MgHg3Se3Te (P3m1)

MgHg3Se3Te was derived from MgZn3Se3Te (P3m1; itself made from ZnSe by substitution) by replacing Zn by Hg.

The geometry is from PBEsol (VASP, 450 eV cutoff) under symmetry constraints. Single-point runs followed with Hartree-Fock (VASP). Values from the machine-learned potential PET-OMAD-S+D3(BJ) and r2SCAN (VASP) follow a separate relaxation.

Computing times, on virtual CPUs of a shared Intel Xeon server
Method | k-points | One run
PBEsol (VASP) | 7×7×2 | 84 s on 1 CPU
r2SCAN (VASP) | 7×7×2 | 5.1 min on 1 CPU
Hartree-Fock (VASP) | 4×4×1 | 5.2 min on 2 CPUs
PET-OMAD-S+D3(BJ) | n/a | under 1 s on 1 CPU
One run is the wall time to compute the 8-atom cell from scratch, at fixed geometry with those k-points, plus any analysis of its bands, orbitals and charges, which differs between methods.

Spin-orbit coupling is left out of the properties listed below, though the crystal holds Hg and Te. Hartree-Fock is exact exchange with no correlation, and so no screening. Hartree-Fock typically makes a semiconductor's gap 5.9 eV too wide.

The crystal is trigonal (P3m1). Its primitive cell in extended XYZ format, in Å:
8
Lattice="4.3892 0 0 -2.1946 3.8012 0 0 0 14.2317" pbc="T T T"
Mg 2.195 1.267 10.576
Hg 0 2.534 14.021
Hg 2.195 1.267 3.717
Hg 0 2.534 7.235
Se 2.195 1.267 6.369
Se 0 2.534 9.908
Se 2.195 1.267 13.166
Te 0 2.534 2.609

Mg has 4 Se at 2.59 to 2.62 Å.

Property | PBEsol | PET-OMAD-S+D3(BJ) | r2SCAN | Hartree-Fock
Band gap (eV) | 0.00 | n/a | 0.00 | 5.40
Formation energy (eV/atom) | −0.415 | −0.348 | −0.509 | n/a
Volume per atom (Å³) | 29.68 | 28.53 | 30.26 | n/a
Bulk modulus (GPa) | 47 | 50 | 46 | n/a
Shear modulus (GPa) | 13 | 11 | 14 | n/a
Debye temperature from elasticity (K) | 151 | 133 | 152 | n/a
Highest TO phonon at Γ (cm⁻¹) | 269 | 279 | 276 | n/a

It has no band gap in PBEsol.

At 0 K, PBEsol finds no imaginary vibration at the zone centre, though PET-OMAD-S+D3(BJ) finds a vibration that is very soft or unstable.